Relaxed structures: Sc2Ge2O7

In Sc2Ge2O7, one Sc atom in 6 was replaced by Ce or Er. All runs used one cell of 33 atoms, in which the atoms and the lattice relaxed.

Ce substituting for Sc in Sc2Ge2O7 (C2/m), 1 in 6, spin-polarized, relaxed in PBEsol:
{"group": "C2", "cell": {"a": 12.885, "b": 8.743, "c": 7.42, "beta": 91.82}, "sites": [["Ce", "2a", 0, 0.0508, 0], ["Ge", "4c", 0.0547, 0.3335, 0.293], ["Ge", "4c", 0.1097, 0.8405, 0.3746], ["Ge", "4c", 0.2352, 0.8237, 0.9571], ["O", "2b", 0, 0.8688, 0.5], ["O", "4c", 0.0103, 0.5013, 0.7753], ["O", "4c", 0.0254, 0.171, 0.7287], ["O", "4c", 0.0606, 0.8284, 0.1503], ["O", "4c", 0.1213, 0.3472, 0.5002], ["O", "4c", 0.1386, 0.2753, 0.1198], ["O", "4c", 0.1567, 0.6656, 0.8952], ["O", "4c", 0.1736, 0.6755, 0.4555], ["O", "4c", 0.1793, 0.0109, 0.4216], ["O", "4c", 0.1807, 0.9907, 0.8631], ["O", "4c", 0.2292, 0.333, 0.8108], ["Sc", "2a", 0, 0.6475, 0], ["Sc", "4c", 0.1667, 0.5261, 0.6715], ["Sc", "4c", 0.1751, 0.1437, 0.6505]]}

Er substituting for Sc in Sc2Ge2O7 (C2/m), 1 in 6, spin-polarized, relaxed in PBEsol:
{"group": "C2", "cell": {"a": 12.865, "b": 8.694, "c": 7.374, "beta": 91.27}, "sites": [["Er", "2a", 0, 0.0432, 0], ["Ge", "4c", 0.0548, 0.3315, 0.2906], ["Ge", "4c", 0.1105, 0.8413, 0.3721], ["Ge", "4c", 0.2311, 0.826, 0.9599], ["O", "2b", 0, 0.8649, 0.5], ["O", "4c", 0.0092, 0.502, 0.7748], ["O", "4c", 0.0231, 0.1674, 0.7441], ["O", "4c", 0.06, 0.8354, 0.1473], ["O", "4c", 0.1164, 0.3427, 0.504], ["O", "4c", 0.1435, 0.2802, 0.1213], ["O", "4c", 0.1556, 0.6645, 0.8963], ["O", "4c", 0.1727, 0.9934, 0.8728], ["O", "4c", 0.173, 0.6729, 0.4496], ["O", "4c", 0.1801, 0.0105, 0.4275], ["O", "4c", 0.2312, 0.3341, 0.8078], ["Sc", "2a", 0, 0.6477, 0], ["Sc", "4c", 0.1656, 0.5266, 0.6688], ["Sc", "4c", 0.1728, 0.1436, 0.6555]]}
